Relaxed structures from a DFT study of interstitial Pd in GaN (P63mc)

They can include metastable forms and reference structures, such as a clean host or a free molecule. Learned potentials proposed many of the starting structures, and made any amorphous part.

A periodic cell (Ga36N36Pd), relaxed in r2SCAN:
73
Lattice="9.5516 0 0 4.7758 8.2719 0 0 0 10.3689" pbc="T T T"
Ga 3.177 1.862 0.002
Ga 6.366 1.863 0.004
Ga 9.554 1.861 0.016
Ga 12.737 7.375 0.007
N 7.962 3.938 1.705
Pd 6.791 5.577 1.652
N 6.323 1.742 1.943
N 4.654 4.542 1.949
N 11.097 4.626 1.948
N 9.627 7.436 1.948
N 6.258 7.553 1.946
N 9.569 1.814 1.956
N 3.166 1.856 1.958
N 12.717 7.363 1.952
Ga 7.963 0.933 2.575
Ga 1.575 1.015 2.639
Ga 4.758 0.97 2.607
Ga 3.103 3.679 2.596
Ga 9.548 3.658 2.586
Ga 4.699 6.454 2.637
Ga 11.151 6.452 2.597
Ga 6.289 3.502 2.651
Ga 8.109 6.858 2.843
N 7.955 0.943 4.535
N 3.16 3.702 4.545
N 9.541 3.717 4.538
N 11.144 6.47 4.549
N 1.587 0.967 4.578
N 4.767 0.956 4.559
N 6.351 3.684 4.571
N 4.769 6.463 4.568
N 7.989 6.53 4.688
Ga 6.373 1.847 5.203
Ga 3.181 1.876 5.207
Ga 9.53 1.876 5.179
Ga 4.753 4.619 5.176
Ga 7.947 4.63 5.157
Ga 11.133 4.634 5.183
Ga 6.334 7.41 5.223
Ga 12.732 7.388 5.201
Ga 9.611 7.42 5.268
N 6.36 1.839 7.135
N 3.182 1.861 7.145
N 9.536 1.852 7.116
N 4.752 4.621 7.117
N 7.947 4.612 7.11
N 11.141 4.63 7.121
N 12.725 7.378 7.146
N 6.349 7.381 7.153
N 9.569 7.388 7.18
Ga 6.34 3.687 7.724
Ga 9.558 3.69 7.72
Ga 7.958 6.457 7.74
Ga 7.955 0.942 7.792
Ga 1.58 0.955 7.768
Ga 4.769 0.951 7.811
Ga 3.169 3.701 7.772
Ga 4.761 6.45 7.775
Ga 11.147 6.452 7.804
N 6.325 3.665 9.648
N 9.614 3.659 9.644
N 4.766 0.938 9.747
N 7.961 0.942 9.739
N 1.593 0.965 9.702
N 3.168 3.693 9.715
N 7.979 6.446 9.672
N 4.764 6.456 9.719
N 11.145 6.453 9.746
Ga 8.001 4.507 10.206
Ga 4.754 4.599 10.342
Ga 6.369 7.413 10.306
Ga 11.138 4.612 10.362
Ga 9.54 7.365 10.361

A periodic cell (Ga36N36Pd), relaxed in r2SCAN:
73
Lattice="9.5516 0 0 4.7758 8.2719 0 0 0 10.3689" pbc="T T T"
Ga 3.184 1.837 0.016
Ga 9.538 1.818 0.02
Ga 6.389 1.891 0.005
Ga 4.754 4.591 0.001
Ga 11.09 4.578 0.018
Ga 12.712 7.342 0.021
Ga 6.355 7.364 0.006
Ga 9.532 7.352 0.003
Pd 8.357 3.877 0.957
N 3.199 1.809 1.962
N 6.365 1.81 1.971
N 9.603 1.774 2.028
N 4.799 4.568 1.953
N 11.195 4.565 1.987
N 6.391 7.31 1.957
N 9.543 7.315 1.957
N 12.738 7.331 1.962
Ga 1.633 0.867 2.608
Ga 4.78 0.884 2.584
Ga 7.971 0.897 2.602
Ga 3.22 3.645 2.594
Ga 4.782 6.41 2.583
Ga 11.148 6.407 2.592
Ga 6.316 3.625 2.702
Ga 7.967 6.451 2.686
Ga 9.73 3.602 2.836
N 7.959 4.581 2.798
N 4.769 0.907 4.532
N 3.178 3.652 4.542
N 4.763 6.424 4.532
N 11.148 6.419 4.544
N 1.604 0.908 4.551
N 7.956 0.899 4.552
N 6.282 3.62 4.688
N 7.957 6.512 4.683
N 9.628 3.621 4.756
Ga 7.944 4.589 4.989
Ga 3.189 1.823 5.198
Ga 6.354 1.779 5.196
Ga 9.558 1.763 5.216
Ga 4.723 4.602 5.192
Ga 11.199 4.605 5.233
Ga 12.73 7.34 5.194
Ga 6.323 7.367 5.187
Ga 9.589 7.372 5.19
N 6.358 1.772 7.127
N 9.53 1.78 7.144
N 4.689 4.623 7.121
N 12.715 7.34 7.149
N 6.282 7.391 7.118
N 9.598 7.383 7.123
N 3.174 1.829 7.16
N 7.913 4.62 7.223
N 11.157 4.609 7.159
Ga 6.236 3.612 7.589
Ga 9.579 3.629 7.622
Ga 7.94 6.586 7.567
Ga 1.574 0.924 7.817
Ga 4.77 0.918 7.823
Ga 7.943 0.894 7.806
Ga 3.157 3.668 7.824
Ga 4.744 6.433 7.801
Ga 11.136 6.428 7.813
Ga 7.802 4.767 9.381
N 6.219 3.655 9.542
N 7.931 6.636 9.541
N 9.586 3.637 9.57
N 7.947 0.898 9.747
N 4.763 6.436 9.75
N 1.581 0.93 9.757
N 4.788 0.932 9.763
N 3.151 3.677 9.765
N 11.121 6.422 9.758

A periodic cell (Ga36N36Pd, charge +1, atomic moments summing to 0.8 μB), relaxed in r2SCAN:
73
Lattice="9.5516 0 0 4.7758 8.2719 0 0 0 10.3689" pbc="T T T"
Ga 9.563 1.85 0.002
N 8.044 4.034 1.703
Pd 6.749 5.468 1.682
N 6.354 1.791 1.93
N 4.659 4.613 1.942
N 11.091 4.621 1.944
N 9.593 7.436 1.942
N 12.68 7.378 1.946
N 6.269 7.493 1.935
N 9.582 1.787 1.95
N 3.184 1.869 1.955
Ga 7.966 0.931 2.584
Ga 1.599 0.995 2.632
Ga 4.775 0.973 2.601
Ga 9.603 3.596 2.622
Ga 3.108 3.694 2.602
Ga 11.123 6.451 2.599
Ga 6.233 3.48 2.728
Ga 4.656 6.512 2.657
Ga 8.07 6.854 2.829
N 7.955 0.945 4.535
N 4.774 0.955 4.55
N 3.167 3.706 4.54
N 9.545 3.704 4.549
N 11.136 6.468 4.545
N 1.596 0.958 4.566
N 6.348 3.684 4.606
N 4.763 6.473 4.571
N 7.975 6.519 4.668
Ga 6.374 1.835 5.223
Ga 3.188 1.876 5.204
Ga 9.538 1.859 5.189
Ga 4.745 4.632 5.194
Ga 7.956 4.628 5.173
Ga 11.138 4.636 5.187
Ga 6.333 7.408 5.234
Ga 12.718 7.39 5.208
Ga 9.599 7.416 5.261
N 6.362 1.84 7.146
N 9.542 1.844 7.119
N 3.185 1.862 7.14
N 4.753 4.625 7.127
N 7.954 4.613 7.121
N 11.145 4.63 7.12
N 12.72 7.379 7.146
N 6.35 7.381 7.159
N 9.562 7.387 7.174
Ga 6.342 3.69 7.721
Ga 9.568 3.682 7.712
Ga 7.957 6.461 7.743
Ga 4.768 0.949 7.805
Ga 7.958 0.94 7.792
Ga 1.588 0.955 7.769
Ga 3.169 3.699 7.769
Ga 4.756 6.457 7.773
Ga 11.142 6.452 7.798
N 9.622 3.649 9.639
N 4.769 0.939 9.745
N 7.964 0.945 9.739
N 1.603 0.96 9.707
N 3.17 3.692 9.715
N 6.335 3.678 9.657
N 7.969 6.448 9.686
N 4.758 6.465 9.72
N 11.137 6.451 9.744
Ga 8.019 4.524 10.145
Ga 6.366 1.865 10.344
Ga 4.744 4.61 10.313
Ga 6.359 7.412 10.292
Ga 3.185 1.864 10.364
Ga 11.139 4.611 10.352
Ga 9.538 7.368 10.351
Ga 12.723 7.378 10.366

A periodic cell (Ga70N70Pd, charge +2, atomic moments summing to 1.7 μB), relaxed in r2SCAN:
141
Lattice="9.5516 5.5146 -5.1844 3.1839 11.0292 5.1844 11.1435 -2.7573 5.1844" pbc="T T T"
Pd 9.54 5.932 -4.354
N 7.948 4.595 -3.239
N 11.142 4.601 -3.233
N 9.549 7.348 -2.819
Ga 9.546 3.634 -2.558
Ga 6.336 3.658 -2.579
Ga 7.857 6.458 -2.434
Ga 11.24 6.458 -2.429
N 1.646 0.885 -0.711
N 6.364 3.661 -0.637
N 9.548 3.679 -0.63
N 12.738 3.678 -0.649
N 15.92 3.665 -0.637
N 14.337 6.43 -0.625
N 9.552 9.197 -0.608
N 12.739 9.18 -0.622
N 11.139 11.931 -0.634
N 7.924 6.406 -0.534
N 11.184 6.411 -0.525
Ga 3.198 1.842 0.026
Ga 6.361 1.829 0.009
Ga 9.525 1.839 -0.024
Ga 12.751 1.844 -0.034
Ga 4.777 4.585 0.013
Ga 7.946 4.567 0.04
Ga 11.151 4.567 0.039
Ga 14.327 4.596 0.005
Ga 17.493 4.598 0.015
Ga 6.336 7.342 0.044
Ga 9.551 7.346 0.007
Ga 15.925 7.351 0.013
Ga 7.953 10.094 0.006
Ga 11.149 10.093 0.02
Ga 14.33 10.095 0.018
Ga 12.735 12.82 0.011
Ga 12.767 7.358 0.058
N 9.506 1.87 1.918
N 12.781 1.876 1.911
N 19.103 7.34 1.945
N 9.552 12.864 1.945
N 4.775 -0.917 1.954
N 3.194 1.836 1.97
N 6.368 1.833 1.958
N 15.915 1.832 1.952
N 1.595 4.588 1.95
N 4.773 4.583 1.962
N 7.945 4.585 1.975
N 11.139 4.58 1.977
N 14.332 4.603 1.952
N 17.495 4.59 1.961
N 6.356 7.332 1.978
N 9.548 7.345 1.962
N 12.748 7.356 1.998
N 15.928 7.353 1.967
N 7.963 10.106 1.955
N 11.152 10.102 1.971
N 14.33 10.108 1.974
N 17.507 10.104 1.963
N 12.734 12.854 1.962
N 15.914 12.868 1.956
Ga 11.145 1.092 2.452
Ga 4.792 0.916 2.61
Ga 7.951 0.919 2.593
Ga 14.328 0.915 2.592
Ga 3.185 3.679 2.613
Ga 6.361 3.667 2.611
Ga 9.532 3.695 2.612
Ga 12.749 3.703 2.602
Ga 15.899 3.669 2.601
Ga 4.771 6.413 2.609
Ga 7.961 6.423 2.596
Ga 11.14 6.431 2.592
Ga 14.34 6.431 2.603
Ga 17.512 6.433 2.6
Ga 20.697 6.472 2.617
Ga 6.398 9.158 2.575
Ga 9.556 9.178 2.588
Ga 12.744 9.192 2.619
Ga 15.918 9.188 2.606
Ga 19.097 9.177 2.582
Ga 7.973 11.935 2.598
Ga 11.135 11.936 2.591
Ga 14.33 11.94 2.603
Ga 17.512 11.941 2.58
Ga 15.942 14.698 2.595
Ga 11.147 -0.765 4.31
N 11.148 1.068 4.438
N 9.496 -1.876 4.469
N 7.966 0.905 4.545
N 14.324 0.905 4.544
N 12.746 3.68 4.546
N 15.914 3.658 4.55
N 7.969 6.414 4.548
N 11.142 6.42 4.544
N 17.513 6.409 4.549
N 6.439 9.136 4.525
N 3.182 9.152 4.527
N 9.56 9.182 4.539
N 19.088 9.162 4.533
N 7.952 11.94 4.55
N 11.13 11.943 4.537
N 17.506 11.939 4.529
N 20.617 11.884 4.506
N 6.367 3.666 4.56
N 9.542 3.675 4.554
N 4.778 6.416 4.559
N 14.335 6.418 4.551
N 12.745 9.189 4.587
N 15.91 9.187 4.578
N 14.322 11.944 4.57
Ga 4.878 9.973 5.111
Ga 22.175 12.722 5.099
Ga 9.53 1.853 5.188
Ga 12.763 1.858 5.193
Ga 7.955 4.587 5.193
Ga 11.142 4.582 5.174
Ga 14.331 4.583 5.19
Ga 6.385 7.304 5.187
Ga 9.554 7.344 5.17
Ga 12.734 7.324 5.156
Ga 15.923 7.328 5.163
Ga 7.993 10.105 5.188
Ga 11.131 10.11 5.165
Ga 14.327 10.113 5.199
Ga 17.523 10.108 5.157
Ga 20.671 10.054 5.18
Ga 19.074 12.861 5.187
N 11.14 4.566 7.125
N 14.327 4.572 7.141
N 12.725 7.301 7.117
N 15.928 7.304 7.122
N 9.544 7.352 7.123
N 11.115 10.113 7.122
N 17.538 10.113 7.116
N 14.328 10.129 7.254
Ga 11.107 6.394 7.734
Ga 14.326 6.399 7.748
Ga 12.649 9.124 7.654
Ga 16.005 9.124 7.657
Ga 12.733 3.666 7.781
Ga 9.535 9.178 7.78

A periodic cell (Ga70N70Pd), relaxed in r2SCAN:
141
Lattice="9.5516 5.5146 -5.1844 3.1839 11.0292 5.1844 11.1435 -2.7573 5.1844" pbc="T T T"
N 7.96 4.587 -3.241
N 11.146 4.597 -3.243
N 9.542 7.357 -3.242
Ga 6.346 3.674 -2.636
Ga 9.569 3.666 -2.635
Ga 7.955 6.433 -2.622
Ga 11.11 6.421 -2.586
N 6.319 3.638 -0.709
N 9.616 3.634 -0.707
N 7.981 6.424 -0.686
N 11.137 11.945 -0.65
N 1.583 0.924 -0.648
N 12.734 3.668 -0.634
N 15.915 3.681 -0.627
N 11.133 6.428 -0.63
N 14.307 6.417 -0.626
N 9.545 9.195 -0.638
N 12.715 9.176 -0.629
Ga 7.993 4.476 -0.137
Ga 6.362 7.384 -0.057
Ga 3.172 1.833 0.005
Ga 6.358 1.833 0.012
Ga 9.566 1.827 0.02
Ga 12.729 1.828 -0.006
Ga 4.747 4.574 -0.019
Ga 11.145 4.59 -0.002
Ga 14.317 4.584 0.013
Ga 17.51 4.595 -0.002
Ga 12.723 7.343 0.013
Ga 15.907 7.323 0.018
Ga 9.54 7.352 -0.006
Ga 7.96 10.123 -0.005
Ga 11.137 10.115 0.001
Ga 14.312 10.094 0
Ga 12.72 12.865 -0.001
N 7.965 3.924 1.736
Pd 6.807 5.576 1.706
N 12.733 1.837 1.946
N 15.903 1.843 1.932
N 4.656 4.514 1.946
N 17.501 4.597 1.948
N 19.088 7.357 1.941
N 6.245 7.56 1.946
N 14.327 10.1 1.949
N 17.502 10.114 1.926
N 9.555 12.866 1.934
N 12.745 12.867 1.938
N 6.286 1.67 1.953
N 9.605 1.744 1.959
N 3.146 1.8 1.957
N 1.55 4.588 1.954
N 11.138 4.6 1.954
N 14.317 4.592 1.96
N 15.912 7.345 1.959
N 12.752 7.353 1.962
N 9.681 7.493 1.954
N 7.975 10.152 1.954
N 11.19 10.169 1.95
N 15.9 12.855 1.966
Ga 4.706 0.839 2.61
Ga 7.965 0.904 2.583
Ga 11.17 0.88 2.597
Ga 14.32 0.923 2.581
Ga 6.284 3.451 2.649
Ga 3.106 3.629 2.604
Ga 9.582 3.602 2.587
Ga 12.729 3.67 2.594
Ga 15.91 3.673 2.582
Ga 4.688 6.43 2.636
Ga 11.178 6.433 2.609
Ga 14.331 6.426 2.601
Ga 17.507 6.439 2.578
Ga 20.664 6.432 2.592
Ga 12.742 9.191 2.596
Ga 15.92 9.189 2.58
Ga 19.087 9.195 2.576
Ga 6.346 9.318 2.617
Ga 9.611 9.319 2.607
Ga 14.317 11.932 2.594
Ga 17.507 11.946 2.582
Ga 7.96 11.985 2.595
Ga 11.157 11.99 2.601
Ga 15.896 14.682 2.603
Ga 8.141 6.899 2.837
N 9.55 -1.841 4.546
N 7.952 0.916 4.544
N 11.139 0.915 4.546
N 14.3 0.907 4.529
N 9.55 3.681 4.539
N 12.726 3.672 4.547
N 15.903 3.673 4.532
N 17.515 6.459 4.522
N 3.187 9.188 4.541
N 12.736 9.189 4.547
N 15.923 9.19 4.531
N 19.099 9.195 4.528
N 7.945 11.945 4.542
N 14.331 11.93 4.538
N 17.507 11.946 4.533
N 6.352 3.647 4.571
N 4.766 6.426 4.567
N 11.152 6.439 4.56
N 14.331 6.429 4.551
N 6.363 9.213 4.559
N 9.562 9.216 4.559
N 20.696 11.944 4.553
N 11.146 11.958 4.551
N 8 6.513 4.676
Ga 7.953 4.603 5.149
Ga 11.14 -0.916 5.182
Ga 9.545 1.838 5.173
Ga 12.722 1.833 5.188
Ga 11.137 4.597 5.187
Ga 14.319 4.59 5.183
Ga 6.335 7.38 5.214
Ga 12.748 7.354 5.194
Ga 15.919 7.358 5.178
Ga 4.767 10.126 5.183
Ga 7.958 10.12 5.204
Ga 11.161 10.127 5.201
Ga 14.333 10.102 5.18
Ga 17.51 10.112 5.172
Ga 20.69 10.104 5.174
Ga 19.096 12.867 5.171
Ga 22.288 12.865 5.178
Ga 9.621 7.4 5.272
N 11.128 4.598 7.136
N 14.286 4.595 7.134
N 12.737 7.346 7.142
N 15.895 7.395 7.128
N 7.935 10.051 7.146
N 11.148 10.088 7.146
N 14.331 10.09 7.129
N 17.508 10.118 7.124
N 9.569 7.358 7.191
Ga 12.706 3.666 7.77
Ga 11.156 6.426 7.794
Ga 14.33 6.435 7.772
Ga 9.552 9.199 7.799
Ga 12.741 9.183 7.778
Ga 15.914 9.211 7.772

A periodic cell (Ga70N70Pd, charge +1, atomic moments summing to 0.9 μB), relaxed in r2SCAN:
141
Lattice="9.5516 5.5146 -5.1844 3.1839 11.0292 5.1844 11.1435 -2.7573 5.1844" pbc="T T T"
N 11.174 4.617 -3.263
N 9.622 7.418 -3.3
N 7.96 4.648 -3.133
Ga 6.27 3.61 -2.731
Ga 9.649 3.612 -2.73
Ga 11.151 6.445 -2.597
Ga 7.952 4.833 -1.07
N 9.587 3.656 -0.759
N 7.961 6.669 -0.831
N 1.617 0.93 -0.666
N 6.34 3.663 -0.742
N 15.9 3.689 -0.655
N 12.719 3.681 -0.634
N 11.129 6.434 -0.645
N 14.308 6.421 -0.629
N 9.56 9.218 -0.641
N 12.719 9.188 -0.637
N 11.154 11.947 -0.649
N 15.837 9.153 -0.532
Ga 17.474 4.63 -0.054
Ga 3.199 1.849 -0.002
Ga 6.367 1.805 -0.004
Ga 9.559 1.803 -0.005
Ga 12.738 1.84 -0.008
Ga 4.788 4.607 0.005
Ga 11.129 4.603 0.007
Ga 14.309 4.594 0.008
Ga 15.893 7.331 0.043
Ga 6.362 7.389 -0.007
Ga 9.561 7.385 -0.007
Ga 12.726 7.353 0.008
Ga 7.958 10.124 -0.012
Ga 11.143 10.116 0.004
Ga 14.288 10.116 0.045
Ga 12.744 12.853 -0.034
Pd 8.008 3.782 0.88
N 4.767 -0.93 1.943
N 12.742 1.844 1.947
N 15.89 1.86 1.92
N 1.603 4.618 1.943
N 17.445 4.66 1.886
N 6.378 7.353 1.938
N 9.546 7.353 1.941
N 7.96 10.104 1.943
N 17.503 10.114 1.908
N 9.551 12.825 1.911
N 12.731 12.827 1.913
N 3.185 1.842 1.951
N 6.332 1.805 1.968
N 9.58 1.819 1.972
N 4.765 4.592 1.953
N 11.16 4.594 1.96
N 14.329 4.602 1.957
N 12.722 7.35 1.96
N 19.101 7.347 1.978
N 15.896 7.358 1.981
N 11.141 10.102 1.953
N 14.303 10.114 1.984
N 15.899 12.874 1.975
Ga 19.106 3.926 2.378
Ga 4.751 0.892 2.605
Ga 7.958 0.927 2.598
Ga 11.17 0.905 2.588
Ga 14.318 0.919 2.589
Ga 3.168 3.68 2.597
Ga 12.755 3.679 2.599
Ga 15.914 3.689 2.587
Ga 4.795 6.43 2.595
Ga 11.133 6.434 2.606
Ga 14.312 6.437 2.61
Ga 17.487 6.474 2.609
Ga 20.717 6.479 2.599
Ga 6.367 9.193 2.581
Ga 9.55 9.192 2.593
Ga 12.724 9.182 2.609
Ga 15.921 9.209 2.575
Ga 19.087 9.21 2.563
Ga 7.949 11.932 2.582
Ga 11.142 11.929 2.583
Ga 14.327 11.938 2.605
Ga 17.507 11.937 2.563
Ga 15.929 14.703 2.601
Ga 6.247 3.622 2.728
N 7.947 4.62 2.684
Ga 7.96 6.507 2.672
Ga 9.678 3.636 2.752
N 11.161 0.937 4.532
N 14.344 0.927 4.541
N 7.954 0.952 4.541
N 15.94 3.68 4.539
N 4.788 6.428 4.544
N 6.366 9.197 4.531
N 9.56 9.199 4.547
N 15.92 9.205 4.538
N 19.099 9.199 4.523
N 7.962 11.944 4.534
N 11.148 11.932 4.533
N 17.506 11.952 4.525
N 9.555 -1.812 4.57
N 12.76 3.689 4.552
N 11.144 6.436 4.559
N 14.324 6.438 4.559
N 7.963 6.521 4.631
N 17.496 6.464 4.552
N 3.183 9.205 4.571
N 12.735 9.184 4.559
N 14.33 11.942 4.552
N 20.704 11.962 4.585
N 9.627 3.65 4.667
Ga 11.19 -0.89 5.128
Ga 7.948 4.607 5.068
Ga 20.696 10.09 5.143
Ga 19.079 12.884 5.15
Ga 9.563 1.816 5.223
Ga 12.75 1.854 5.18
Ga 11.187 4.613 5.236
Ga 14.347 4.604 5.193
Ga 6.356 7.374 5.215
Ga 9.568 7.371 5.223
Ga 12.735 7.351 5.2
Ga 15.908 7.375 5.183
Ga 4.799 10.133 5.154
Ga 7.96 10.103 5.176
Ga 11.147 10.101 5.192
Ga 14.329 10.102 5.183
Ga 17.513 10.119 5.167
Ga 22.291 12.894 5.162
N 14.349 4.605 7.147
N 15.92 7.355 7.137
N 11.148 10.116 7.147
N 14.335 10.1 7.14
N 17.523 10.118 7.123
N 11.162 4.614 7.177
N 9.565 7.359 7.169
N 12.74 7.359 7.158
Ga 12.755 3.687 7.775
Ga 11.151 6.448 7.8
Ga 14.333 6.442 7.781
Ga 9.546 9.2 7.769
Ga 12.738 9.196 7.78
Ga 15.936 9.192 7.755

A periodic cell (Ga70N70Pd, charge +3, atomic moments summing to 0.9 μB), relaxed in r2SCAN:
141
Lattice="9.5516 5.5146 -5.1844 3.1839 11.0292 5.1844 11.1435 -2.7573 5.1844" pbc="T T T"
Pd 9.548 5.794 -4.392
N 7.997 4.638 -3.274
N 11.17 4.58 -3.228
N 9.565 7.26 -2.964
Ga 6.334 3.663 -2.589
Ga 9.569 3.618 -2.546
Ga 11.265 6.432 -2.435
Ga 7.849 6.47 -2.439
N 6.373 3.673 -0.654
N 9.56 9.163 -0.663
N 1.596 0.893 -0.624
N 9.553 3.681 -0.63
N 12.739 3.674 -0.645
N 15.91 3.663 -0.641
N 14.338 6.431 -0.628
N 12.741 9.183 -0.626
N 11.144 11.944 -0.638
N 7.934 6.417 -0.548
N 11.182 6.413 -0.539
Ga 6.363 1.836 -0.001
Ga 9.525 1.837 -0.022
Ga 12.746 1.84 -0.027
Ga 3.2 1.852 0.038
Ga 4.78 4.592 0.01
Ga 7.954 4.573 0.035
Ga 11.155 4.568 0.04
Ga 14.324 4.6 0.007
Ga 17.468 4.609 0.014
Ga 6.336 7.344 0.039
Ga 9.559 7.337 0.022
Ga 15.92 7.357 0.011
Ga 7.961 10.08 -0.017
Ga 11.149 10.092 0
Ga 14.328 10.105 0.015
Ga 12.731 12.838 0.026
Ga 12.771 7.36 0.053
N 4.782 -0.918 1.949
N 6.366 1.841 1.946
N 15.923 1.837 1.943
N 9.51 1.864 1.917
N 12.783 1.869 1.917
N 1.599 4.576 1.944
N 19.1 7.321 1.938
N 7.98 10.112 1.936
N 9.56 12.876 1.937
N 3.202 1.834 1.974
N 4.776 4.589 1.958
N 7.949 4.586 1.967
N 11.144 4.578 1.976
N 14.331 4.604 1.952
N 17.491 4.591 1.958
N 6.362 7.333 1.972
N 9.552 7.345 1.964
N 12.746 7.356 1.992
N 15.922 7.353 1.964
N 11.149 10.101 1.952
N 14.328 10.104 1.97
N 17.506 10.089 1.962
N 12.736 12.852 1.966
N 15.915 12.855 1.957
Ga 11.147 1.086 2.461
Ga 4.801 0.916 2.609
Ga 7.947 0.924 2.587
Ga 14.332 0.916 2.596
Ga 3.195 3.678 2.612
Ga 6.363 3.673 2.608
Ga 9.535 3.692 2.603
Ga 12.752 3.698 2.602
Ga 15.894 3.673 2.604
Ga 4.775 6.42 2.608
Ga 7.963 6.419 2.593
Ga 11.145 6.427 2.594
Ga 14.338 6.432 2.605
Ga 17.501 6.434 2.599
Ga 20.7 6.438 2.558
Ga 6.416 9.16 2.554
Ga 9.561 9.18 2.586
Ga 12.741 9.191 2.613
Ga 15.913 9.185 2.608
Ga 19.097 9.163 2.579
Ga 7.973 11.939 2.593
Ga 11.136 11.931 2.586
Ga 14.332 11.93 2.608
Ga 17.513 11.924 2.582
Ga 15.975 14.675 2.607
Ga 11.087 -0.764 4.329
N 11.143 1.062 4.448
N 9.461 -1.871 4.459
N 7.959 0.91 4.538
N 14.328 0.905 4.544
N 9.543 3.674 4.545
N 12.75 3.677 4.548
N 7.973 6.403 4.543
N 11.142 6.416 4.544
N 17.51 6.41 4.549
N 6.482 9.118 4.505
N 9.569 9.177 4.533
N 19.085 9.151 4.53
N 7.945 11.942 4.545
N 11.128 11.945 4.531
N 17.496 11.928 4.533
N 20.581 11.865 4.486
N 6.363 3.674 4.556
N 15.911 3.663 4.552
N 4.772 6.438 4.56
N 14.335 6.42 4.557
N 3.185 9.228 4.571
N 12.745 9.188 4.585
N 15.909 9.183 4.583
N 14.321 11.942 4.574
Ga 4.96 9.947 5.125
Ga 22.103 12.732 5.058
Ga 9.521 1.856 5.18
Ga 12.765 1.855 5.186
Ga 7.959 4.58 5.193
Ga 11.143 4.575 5.169
Ga 14.329 4.589 5.199
Ga 6.398 7.29 5.191
Ga 9.553 7.339 5.166
Ga 12.733 7.323 5.154
Ga 15.922 7.331 5.17
Ga 20.664 10.044 5.173
Ga 8.015 10.11 5.187
Ga 11.135 10.113 5.158
Ga 14.328 10.111 5.196
Ga 17.518 10.098 5.167
Ga 19.051 12.862 5.178
N 11.137 4.553 7.12
N 9.536 7.348 7.119
N 12.72 7.3 7.123
N 15.934 7.315 7.142
N 11.108 10.12 7.114
N 17.526 10.108 7.137
N 14.326 4.586 7.16
N 14.32 10.125 7.269
Ga 12.638 9.128 7.637
Ga 11.095 6.381 7.71
Ga 15.981 9.136 7.679
Ga 12.731 3.66 7.776
Ga 14.328 6.42 7.755
Ga 9.54 9.174 7.776

A periodic cell (Ga36N36Pd), relaxed in r2SCAN:
73
Lattice="9.5516 0 0 4.7758 8.2719 0 0 0 10.3689" pbc="T T T"
Ga 3.227 1.827 0.007
Ga 9.591 1.832 0.022
Ga 11.225 4.593 0.025
Ga 6.416 7.336 0.025
Ga 12.781 7.347 0.009
Ga 9.625 7.37 0.028
Ga 6.41 1.78 0.116
Ga 4.771 4.609 0.118
N 6.407 3.661 0.252
Ga 8.175 4.668 0.274
N 3.197 1.81 1.956
N 9.583 1.814 1.974
N 11.164 4.585 1.972
N 6.394 7.336 1.976
N 9.588 7.321 1.973
N 12.753 7.327 1.955
N 6.389 1.721 2.116
N 4.713 4.619 2.117
N 8.064 4.617 2.192
Ga 6.378 3.649 2.397
Ga 1.614 0.895 2.624
Ga 4.755 0.864 2.611
Ga 8.024 0.862 2.613
Ga 3.156 3.632 2.615
Ga 11.173 6.413 2.63
Ga 4.788 6.463 2.615
Ga 9.635 3.627 2.659
Ga 7.992 6.475 2.654
N 4.723 0.844 4.541
N 8.04 0.852 4.546
N 3.127 3.614 4.544
N 4.792 6.477 4.547
N 1.604 0.891 4.58
N 9.601 3.621 4.585
N 11.163 6.407 4.592
N 7.968 6.451 4.58
N 6.349 3.623 4.66
Ga 6.383 1.649 4.986
Ga 4.66 4.642 4.996
Ga 8.026 4.6 5.051
Ga 3.185 1.802 5.223
Ga 9.577 1.803 5.242
Ga 6.382 7.339 5.239
Ga 11.147 4.568 5.254
Ga 9.561 7.313 5.252
Ga 12.755 7.324 5.255
Ga 6.183 3.505 6.755
N 6.349 1.617 6.955
N 4.624 4.612 6.959
N 8.02 4.592 7
N 3.188 1.8 7.174
N 9.556 1.808 7.186
N 11.131 4.562 7.193
N 6.377 7.32 7.183
N 9.553 7.298 7.193
N 12.759 7.317 7.192
Ga 1.593 0.884 7.82
Ga 4.785 0.871 7.794
Ga 7.946 0.907 7.801
Ga 3.182 3.647 7.792
Ga 9.529 3.65 7.819
Ga 4.804 6.358 7.804
Ga 7.959 6.382 7.822
Ga 11.162 6.402 7.818
Pd 6.911 4.09 8.75
N 4.836 0.928 9.746
N 3.25 3.668 9.745
N 1.63 0.904 9.761
N 7.988 0.915 9.762
N 9.644 3.677 9.798
N 4.814 6.414 9.767
N 11.196 6.427 9.762
N 8.044 6.458 9.809
